CoPtAl2 (Fm-3m)

This crystal was modelled from CoNiAl2 (Immm; itself made from NiAl by substitution) by replacing Ni by Pt.

How was it computed?
Structure relaxed by PBE in our DFT code. Relaxed separately: the machine-learned potential MACE-MPA-0, r2SCAN (our DFT code) and optB88-vdW (VASP).

Computing times, on virtual CPUs of a shared Intel Xeon (Granite Rapids) server
Method | k-points | One run
PBE (our DFT code) | 12×12×12 | 32 s on 1 CPU
optB88-vdW (VASP) | 12×12×12 | not given
r2SCAN (our DFT code) | 12×12×12 | 74 s on 1 CPU
MACE-MPA-0 | n/a | under 1 s on 1 CPU
One run is the wall time to compute the 4-atom cell from scratch, at fixed geometry with those k-points, plus any analysis of its bands, orbitals and charges, which differs between methods.

The density of states is a broadened average over interpolated bands, and can be 20% or more from the value at the Fermi level itself. Bulk CoPtAl2 was computed with parallel spins. At its relaxed geometry under PBE, the lower of two antiparallel starts ends about 40 meV per magnetic atom higher, and no other order was tried.

Where are the atoms?
data_CoPtAl2
_symmetry_space_group_name_H-M 'Fm-3m'
_symmetry_Int_Tables_number 225
_cell_length_a 5.975
_cell_length_b 5.975
_cell_length_c 5.975
_cell_angle_alpha 90
_cell_angle_beta 90
_cell_angle_gamma 90
loop_
_atom_site_label
_atom_site_fract_x
_atom_site_fract_y
_atom_site_fract_z
Al1 0.25 0.25 0.25
Co1 0 0 0.5
Pt1 0 0 0

What is known of its stability?
At 0 K, PBE finds no imaginary vibration at the zone centre.

What does the calculation predict?
Property | Method and value
Formation energy (eV/atom) | PBE gives −0.763, MACE-MPA-0 gives −0.758, optB88-vdW gives −0.777
Spin moment per atom (μB) | PBE gives 0.27, r2SCAN gives 0.31, optB88-vdW gives 0.26
Volume per atom (Å³) | PBE gives 13.33, MACE-MPA-0 gives 13.12, r2SCAN gives 13.12, optB88-vdW gives 13.28
Bulk modulus (GPa) | PBE gives 175, MACE-MPA-0 gives 185, r2SCAN gives 184, optB88-vdW gives 176
Density of states at E_F (states/eV per atom) | PBE gives 0.30, r2SCAN gives 0.19, optB88-vdW gives 0.37
Shear modulus (GPa) | PBE gives 77, MACE-MPA-0 gives 42, r2SCAN gives 92, optB88-vdW gives 70

It has no band gap in PBE.